Ti5VNi2 (P-4m2)

Ti5VNi2 was derived from Ti5VPd2 (P-4m2) by replacing Pd by Ni.

Structure relaxed by r2SCAN in our DFT code. Relaxed separately: the hybrid HSE06 (our DFT code), PBEsol (our DFT code) and the machine-learned potential MACE-MPA-0.

Computing times, on virtual CPUs of a shared AMD EPYC server
Method | k-points | One run
r2SCAN (our DFT code) | 7×7×7 | 51 s on 1 CPU
PBEsol (our DFT code) | 7×7×7 | 24 s on 1 CPU
mBEEF (VASP) | 7×7×7 | not given
r2SCAN+rVV10 (our DFT code) | 7×7×7 | 32 s on 1 CPU
HSE06 (our DFT code) | 6×6×6 | 66 s on 4 CPUs
MACE-MPA-0 | n/a | under 1 s on 1 CPU
One run is the wall time to compute the 8-atom cell from scratch, at fixed geometry with those k-points, plus any analysis of its bands, orbitals and charges, which differs between methods.

The properties listed below are for a state with no moment on Ni. HSE06 tends to make a metal's bands too wide and its moments too large, so a GGA is often nearer to measurement. The density of states is a broadened average over interpolated bands, and can be 20% or more from the value at the Fermi level itself.

The crystal is tetragonal (P-4m2). Its primitive cell in extended XYZ format, in Å:
8
Lattice="4.8879 0 0 0 4.8879 0 0 0 4.8233" pbc="T T T"
Ti 0 0 0
Ti 2.444 1.209 1.222
Ti 1.209 2.444 3.601
Ti 2.444 3.679 1.222
Ti 3.679 2.444 3.601
V 0 0 2.412
Ni 2.444 0 3.607
Ni 0 2.444 1.216

Formation energy (eV/atom): r2SCAN gives −0.181, HSE06 gives −0.131, PBEsol gives −0.213, MACE-MPA-0 gives −0.171
Volume per atom (Å³): r2SCAN gives 14.40, HSE06 gives 14.35, PBEsol gives 14.06, MACE-MPA-0 gives 14.57
Bulk modulus (GPa): HSE06 gives 156, PBEsol gives 155, MACE-MPA-0 gives 120
Density of states within 0.4 eV of E_F (states/eV per atom): r2SCAN gives 1.12, HSE06 gives 0.73, PBEsol gives 1.20

It has no band gap in r2SCAN. It has none in HSE06 either.

At 0 K, r2SCAN finds no imaginary vibration at the zone centre.